Relaxed structures: WMo3S5Se3

In WMo3S5Se3, one S atom in 10 (site 3 of 5) was replaced by Cl or As. All runs used one cell of 24 atoms, in which the atoms and the lattice relaxed.

WMo3S5Se3 (Pm), relaxed in r2SCAN+D3(BJ) (VASP):
{"group": "Pm", "cell": {"a": 5.566, "b": 3.218, "c": 12.681, "beta": 90.46}, "sites": [["Mo", "1a", 0.8254, 0, 0.7545], ["Mo", "1b", 0.331, 0.5, 0.754], ["Mo", "1b", 0.673, 0.5, 0.2479], ["S", "1a", 0.1642, 0, 0.874], ["S", "1a", 0.8412, 0, 0.3679], ["S", "1b", 0.3359, 0.5, 0.1284], ["S", "1b", 0.66, 0.5, 0.6331], ["S", "1b", 0.6634, 0.5, 0.8763], ["Se", "1a", 0.1581, 0, 0.6203], ["Se", "1a", 0.8358, 0, 0.1128], ["Se", "1b", 0.3415, 0.5, 0.3828], ["W", "1a", 0.1706, 0, 0.2481]]}

WMo3S5Se3 (Pm), relaxed in rev-vdW-DF2 (VASP):
{"group": "Pm", "cell": {"a": 5.565, "b": 3.218, "c": 12.697, "beta": 90.47}, "sites": [["Mo", "1a", 0.8249, 0, 0.7546], ["Mo", "1b", 0.3305, 0.5, 0.7542], ["Mo", "1b", 0.6734, 0.5, 0.2479], ["S", "1a", 0.1638, 0, 0.8751], ["S", "1a", 0.8415, 0, 0.369], ["S", "1b", 0.3366, 0.5, 0.1271], ["S", "1b", 0.6595, 0.5, 0.6321], ["S", "1b", 0.663, 0.5, 0.8773], ["Se", "1a", 0.1575, 0, 0.619], ["Se", "1a", 0.8358, 0, 0.1114], ["Se", "1b", 0.3424, 0.5, 0.3843], ["W", "1a", 0.1712, 0, 0.248]]}

WMo3S5Se3 (Pm), relaxed in optB88-vdW (CP2K):
{"group": "Pm", "cell": {"a": 5.636, "b": 3.259, "c": 12.905, "beta": 90.63}, "sites": [["Mo", "1a", 0.8237, 0, 0.755], ["Mo", "1b", 0.3296, 0.5, 0.7545], ["Mo", "1b", 0.6747, 0.5, 0.2474], ["S", "1a", 0.1635, 0, 0.8742], ["S", "1a", 0.8447, 0, 0.3667], ["S", "1b", 0.3355, 0.5, 0.129], ["S", "1b", 0.6576, 0.5, 0.6338], ["S", "1b", 0.6626, 0.5, 0.8766], ["Se", "1a", 0.1556, 0, 0.6206], ["Se", "1a", 0.8373, 0, 0.1124], ["Se", "1b", 0.3433, 0.5, 0.382], ["W", "1a", 0.1721, 0, 0.2477]]}

Cl substituting for S (site 3 of 5) in WMo3S5Se3 (Pm), 1 in 10, relaxed in r2SCAN+D3(BJ) (VASP):
24
Lattice="-5.5769 -3.229 0.0145 5.5769 -3.229 -0.0145 -0.036 -3.229 12.6647" pbc="T T T"
Se -0.927 -3.23 1.435
Se 4.65 -3.228 1.421
S 1.861 -4.843 1.626
S 1.862 -1.614 1.624
W 0.932 -6.459 3.143
Mo -1.843 -4.843 3.149
Mo 3.734 -4.843 3.134
W 0.932 -3.228 3.143
S -0.913 -6.458 4.665
S -0.913 -3.229 4.665
Se 1.873 -4.843 4.844
Se -3.702 -4.843 4.861
Se 0.876 -6.461 7.868
Cl 3.676 -4.843 7.877
Se 0.876 -3.226 7.868
S -1.909 -4.843 8.026
Mo -0.979 -6.409 9.571
Mo -3.738 -4.843 9.572
Mo 1.791 -4.843 9.555
Mo -0.979 -3.278 9.571
S -1.897 -8.072 11.063
S -4.694 -6.47 11.092
S 0.883 -6.446 11.077
S -1.884 -4.843 11.125

Cl substituting for S (site 3 of 5) in WMo3S5Se3 (Pm), 1 in 10, relaxed in rev-vdW-DF2 (VASP):
24
Lattice="-5.5673 -3.2185 0.0168 5.5673 -3.2185 -0.0168 -0.0412 -3.2185 12.6868" pbc="T T T"
Se -0.926 -3.219 1.419
Se 4.641 -3.218 1.402
S 1.862 -4.828 1.611
S 1.862 -1.609 1.608
W 0.933 -6.439 3.148
Mo 3.729 -4.828 3.141
W 0.933 -3.217 3.148
Mo -1.839 -4.828 3.156
S -0.91 -6.437 4.691
S -0.91 -3.219 4.691
Se -3.69 -4.828 4.894
Se 1.874 -4.828 4.874
Se 0.869 -6.442 7.851
Cl 3.676 -4.828 7.866
Se 0.869 -3.214 7.851
S -1.921 -4.828 8.029
Mo -0.989 -6.412 9.586
Mo -3.752 -4.828 9.595
Mo 1.8 -4.828 9.577
Mo -0.989 -3.243 9.586
S -1.903 -8.046 11.117
S -4.697 -6.455 11.131
S 0.87 -6.419 11.114
S -1.889 -4.828 11.152

Cl substituting for S (site 3 of 5) in WMo3S5Se3 (Pm), 1 in 10, relaxed in optB88-vdW (CP2K):
24
Lattice="-5.642 -3.2676 0.0227 5.642 -3.2676 -0.0227 -0.0546 -3.2676 12.8867" pbc="T T T"
Se 4.706 -3.267 1.433
Se -0.936 -3.268 1.456
S 1.874 -4.901 1.659
S 1.875 -1.634 1.657
W 0.942 -6.537 3.191
Mo -1.864 -4.901 3.201
Mo 3.778 -4.901 3.178
W 0.942 -3.266 3.191
S -0.915 -6.535 4.734
S -0.915 -3.268 4.734
Se -3.746 -4.901 4.943
Se 1.893 -4.901 4.918
Se 0.866 -6.539 8.007
Cl 3.703 -4.901 8.006
Se 0.866 -3.263 8.007
S -1.954 -4.901 8.176
Mo -1.015 -6.491 9.748
Mo 1.804 -4.901 9.73
Mo -1.015 -3.312 9.748
Mo -3.8 -4.901 9.754
S -1.934 -8.169 11.268
S -4.765 -6.548 11.298
S 0.877 -6.522 11.276
S -1.923 -4.901 11.328

As substituting for S (site 3 of 5) in WMo3S5Se3 (Pm), 1 in 10, relaxed in r2SCAN+D3(BJ) (VASP):
24
Lattice="-5.6029 -3.2391 0.0146 5.6029 -3.2391 -0.0146 -0.0366 -3.2391 12.493" pbc="T T T"
Se -0.929 -3.239 1.395
Se 4.674 -3.239 1.38
S 1.87 -4.859 1.587
S 1.872 -1.62 1.588
W 0.937 -6.478 3.099
Mo -1.849 -4.859 3.103
Mo 3.752 -4.859 3.087
W 0.937 -3.239 3.099
S -0.917 -6.48 4.611
S -0.917 -3.237 4.611
Se -3.717 -4.859 4.81
Se 1.887 -4.859 4.794
As 3.692 -4.859 7.734
Se 0.876 -6.475 7.753
Se 0.876 -3.242 7.753
S -1.913 -4.859 7.924
Mo -3.766 -4.859 9.437
Mo 1.825 -4.859 9.439
Mo -0.993 -6.466 9.452
Mo -0.993 -3.252 9.452
S -1.912 -8.098 10.946
S -4.703 -6.463 10.949
S 0.9 -6.493 10.934
S -1.933 -4.859 10.978

As substituting for S (site 3 of 5) in WMo3S5Se3 (Pm), 1 in 10, relaxed in rev-vdW-DF2 (VASP):
24
Lattice="-5.6023 -3.2389 0.0147 5.6023 -3.2389 -0.0147 -0.0369 -3.2389 12.4993" pbc="T T T"
Se -0.931 -3.239 1.377
Se 4.671 -3.239 1.362
S 1.871 -4.858 1.573
S 1.873 -1.619 1.574
W 0.937 -6.478 3.101
Mo -1.85 -4.858 3.107
Mo 3.75 -4.858 3.091
W 0.937 -3.239 3.101
S -0.919 -6.48 4.63
S -0.919 -3.236 4.63
Se -3.714 -4.858 4.835
Se 1.888 -4.858 4.818
Se 0.876 -6.475 7.739
As 3.693 -4.858 7.71
Se 0.876 -3.242 7.739
S -1.913 -4.858 7.915
Mo -3.766 -4.858 9.443
Mo 1.825 -4.858 9.445
Mo -0.992 -6.464 9.458
Mo -0.992 -3.253 9.458
S -1.911 -8.097 10.964
S -4.702 -6.463 10.97
S 0.9 -6.492 10.956
S -1.932 -4.858 10.997

As substituting for S (site 3 of 5) in WMo3S5Se3 (Pm), 1 in 10, relaxed in optB88-vdW (CP2K):
24
Lattice="-5.6742 -3.2806 0.0192 5.6742 -3.2806 -0.0192 -0.0467 -3.2806 12.7473" pbc="T T T"
Se -0.935 -3.28 1.417
Se 4.739 -3.281 1.398
S 1.888 -4.921 1.624
S 1.89 -1.64 1.625
W 0.951 -6.562 3.149
Mo 3.802 -4.921 3.134
W 0.951 -3.28 3.149
Mo -1.871 -4.921 3.154
S -0.919 -6.563 4.679
S -0.919 -3.279 4.679
Se -3.764 -4.921 4.891
Se 1.909 -4.921 4.869
Se 0.875 -6.559 7.925
As 3.728 -4.921 7.901
Se 0.875 -3.283 7.925
S -1.951 -4.921 8.109
Mo -3.824 -4.921 9.647
Mo 1.838 -4.921 9.645
Mo -1.017 -6.548 9.661
Mo -1.017 -3.294 9.661
S -1.948 -8.202 11.176
S 0.902 -6.576 11.161
S -4.773 -6.547 11.18
S -1.968 -4.921 11.209
